Relaxed structures: Hf2SnGeO8

One point defect at a time was put into Hf2SnGeO8: O vacancy (next to 1 Ge and 2 Hf); Ge-on-Hf antisite; H interstitial. The perfect cell has 24 atoms. Its lattice was held, and the atoms relaxed.

A neutral O vacancy (next to 1 Ge and 2 Hf) in Hf2SnGeO8 (Cmmm), 24-atom cell, relaxed in r2SCAN (VASP):
{"group": "Imm2", "cell": {"a": 6.7, "b": 12.495, "c": 6.636}, "sites": [["Ge", "2a", 0, 0, 0.4057], ["Ge", "2b", 0, 0.5, 0.5082], ["Hf", "4d", 0, 0.1262, 0.9921], ["Hf", "4d", 0, 0.3793, 0.0075], ["O", "2a", 0, 0, 0.8265], ["O", "2b", 0, 0.5, 0.2173], ["O", "2b", 0, 0.5, 0.7968], ["O", "4d", 0, 0.2499, 0.8083], ["O", "4d", 0, 0.2524, 0.1989], ["O", "8e", 0.1897, 0.117, 0.4929], ["O", "8e", 0.19, 0.3839, 0.5117], ["Sn", "4d", 0, 0.2485, 0.5028]]}

A neutral O vacancy (next to 1 Ge and 2 Hf) in Hf2SnGeO8 (Cmmm), 24-atom cell, relaxed in PBEsol (VASP):
{"group": "Imm2", "cell": {"a": 6.703, "b": 12.49, "c": 6.645}, "sites": [["Ge", "2a", 0, 0, 0.4044], ["Ge", "2b", 0, 0.5, 0.5085], ["Hf", "4d", 0, 0.1264, 0.9922], ["Hf", "4d", 0, 0.3793, 0.0077], ["O", "2a", 0, 0, 0.8264], ["O", "2b", 0, 0.5, 0.2166], ["O", "2b", 0, 0.5, 0.7979], ["O", "4d", 0, 0.2499, 0.8089], ["O", "4d", 0, 0.2523, 0.1985], ["O", "8e", 0.1904, 0.1171, 0.4924], ["O", "8e", 0.1907, 0.3841, 0.5121], ["Sn", "4d", 0, 0.2484, 0.5028]]}

A neutral Ge-on-Hf antisite in Hf2SnGeO8 (Cmmm), 24-atom cell, relaxed in r2SCAN (VASP):
24
Lattice="4.6717 4.713 0 -4.7585 4.7168 0 -0.0434 4.7149 6.2475" pbc="T T T"
O -3.784 5.7 0.029
Ge -2.423 7.073 0.002
O -1.061 8.447 0.029
O 3.183 6.189 1.418
O 1.402 7.954 1.418
O 1.444 3.24 1.486
Hf -0.043 4.715 1.467
O -1.531 6.189 1.486
Hf -0.087 9.43 1.562
O -0.947 3.803 3.099
O 0.861 5.627 3.099
Sn 2.292 7.071 3.131
Sn -2.423 7.073 3.16
O -0.952 8.557 3.256
O 0.778 10.303 3.256
Hf -0.043 4.715 4.716
Ge -0.087 9.43 4.728
O -1.516 6.175 4.799
O -3.329 7.972 4.799
O 1.36 7.996 4.781
O -1.533 10.864 4.781
O -1.012 8.496 6.129
O 0.839 10.363 6.129
Ge -2.423 7.073 6.207

A neutral Ge-on-Hf antisite in Hf2SnGeO8 (Cmmm), 24-atom cell, relaxed in PBEsol (VASP):
24
Lattice="4.6777 4.719 0 -4.7608 4.7191 0 -0.0415 4.7191 6.2448" pbc="T T T"
O -3.791 5.698 0.029
Ge -2.422 7.079 0.002
O -1.053 8.46 0.029
O 3.19 6.194 1.417
O 1.405 7.964 1.417
O 1.445 3.246 1.483
Hf -0.042 4.719 1.471
O -1.528 6.192 1.483
Hf -0.083 9.438 1.557
O -0.943 3.809 3.098
O 0.86 5.629 3.098
Sn 2.297 7.079 3.128
Sn -2.422 7.079 3.157
O -0.947 8.567 3.25
O 0.781 10.31 3.25
Hf -0.042 4.719 4.714
Ge -0.083 9.438 4.727
O -1.513 6.177 4.798
O -3.331 7.98 4.798
O 1.365 8.002 4.78
O -1.532 10.874 4.78
O -1.008 8.505 6.133
O 0.842 10.371 6.133
Ge -2.422 7.079 6.205

A neutral H interstitial in Hf2SnGeO8 (Cmmm), 24-atom cell, relaxed in r2SCAN (VASP):
25
Lattice="4.6717 4.713 0 -4.7585 4.7168 0 -0.0434 4.7149 6.2475" pbc="T T T"
O 3.688 3.741 0.017
O -3.682 5.681 -0.001
O 1.051 5.661 0.006
Ge -2.318 7.03 0.125
O 3.308 6.207 1.416
O 1.43 7.943 1.4
O 1.491 3.195 1.516
Hf 0.054 4.668 1.543
O -1.388 6.18 1.51
Hf -0.012 9.427 1.527
Sn 2.338 7.058 3.048
O -0.954 3.82 3.14
O 0.951 5.586 3.149
O 0.948 10.315 3.139
Sn -2.299 7.057 3.164
O -0.956 8.579 3.154
Hf 0.032 4.627 4.741
Hf -0.112 9.623 4.73
O -1.337 6.228 4.819
O -3.272 7.898 4.809
O 1.234 7.877 4.797
O -1.538 11.008 4.806
H 0.489 7.24 4.894
Ge -2.322 7.073 6.243
O -1.012 8.498 6.227

A neutral H interstitial in Hf2SnGeO8 (Cmmm), 24-atom cell, relaxed in PBEsol (VASP):
25
Lattice="4.6777 4.719 0 -4.7608 4.7191 0 -0.0415 4.7191 6.2448" pbc="T T T"
O 3.686 3.766 0.016
O 1.07 5.65 0.007
Ge -2.325 7.039 0.117
O 3.33 6.228 1.423
O 1.419 7.943 1.4
O 1.482 3.189 1.508
Hf 0.056 4.675 1.54
O -1.371 6.197 1.495
Hf -0.009 9.438 1.532
O -0.962 3.842 3.138
O 0.963 5.572 3.149
Sn 2.336 7.07 3.051
O 0.968 10.306 3.138
Sn -2.289 7.061 3.159
O -0.959 8.606 3.155
Hf 0.038 4.622 4.737
Hf -0.102 9.635 4.73
O -1.294 6.256 4.818
O -3.28 7.888 4.805
O 1.209 7.865 4.805
O -1.522 11.032 4.807
H 0.441 7.221 4.894
Ge -2.315 7.082 6.243
O -1.016 8.526 6.225
O -3.719 10.381 6.242
